SnPbSi2CGe3 (Cm)

This crystal was built from Sn2Si2CGe3 (Cm; itself made from SiGe by substitution) by replacing 50% of the Sn by Pb in an ordered pattern.

We optimised the atoms and lattice with plane-wave r2SCAN in our DFT code, keeping the symmetry. For comparison we relaxed it with the hybrid HSE06 (our DFT code), PBEsol (our DFT code) and the machine-learned potential PET-OMAD-S.

Computing times, on virtual CPUs of a shared AMD EPYC server
Method | k-points | One run
r2SCAN (our DFT code) | 9×9×5 | 3.1 min on 1 CPU
PBEsol (our DFT code) | 9×9×5 | 2.2 min on 1 CPU
LAK (VASP) | 9×9×5 | not given
SCAN+rVV10 (VASP) | 9×9×5 | not given
HSE06 (our DFT code) | 9×9×5 | 2.2 min on 8 CPUs
HISS (our DFT code) | 9×9×5 | 2.1 min on 8 CPUs
PET-OMAD-S | n/a | under 1 s on 1 CPU
One run is the wall time to compute the 8-atom cell from scratch, at fixed geometry with those k-points, plus any analysis of its bands, orbitals and charges, which differs between methods.

The formation energy's elemental references include diamond-cubic C. HSE06 tends to make a metal's bands too wide and its moments too large, so a GGA is often nearer to measurement. The density of states is a broadened average over interpolated bands, and can be 20% or more from the value at the Fermi level itself.

The crystal is monoclinic (Cm). Its primitive cell in extended XYZ format, in Å:
8
Lattice="6.629 -1.9657 0.0501 6.629 1.9657 0.0501 -1.1538 0 6.7631" pbc="T T T"
C 3.437 0 3.148
Si -1.089 0 6.7
Si 2.628 0 4.873
Ge 0.222 0 4.77
Ge 7.162 0 1.22
Ge 9.811 0 6.284
Pb 5.755 0 3.446
Sn 9.681 0 2.01

Formation energy (eV/atom): r2SCAN gives 0.346, HSE06 gives 0.387, PBEsol gives 0.360, PET-OMAD-S gives 0.352
Volume per atom (Å³): r2SCAN gives 22.06, HSE06 gives 21.95, PBEsol gives 21.90, PET-OMAD-S gives 21.84
Bulk modulus (GPa): PET-OMAD-S gives 70
Density of states within 0.4 eV of E_F (states/eV per atom): r2SCAN gives 0.11, HSE06 gives 0.06, PBEsol gives 0.16

It has no band gap in r2SCAN. It has none in HSE06 or HISS either.

At 0 K, r2SCAN finds no imaginary vibration at the zone centre. In r2SCAN it is unstable against its elements.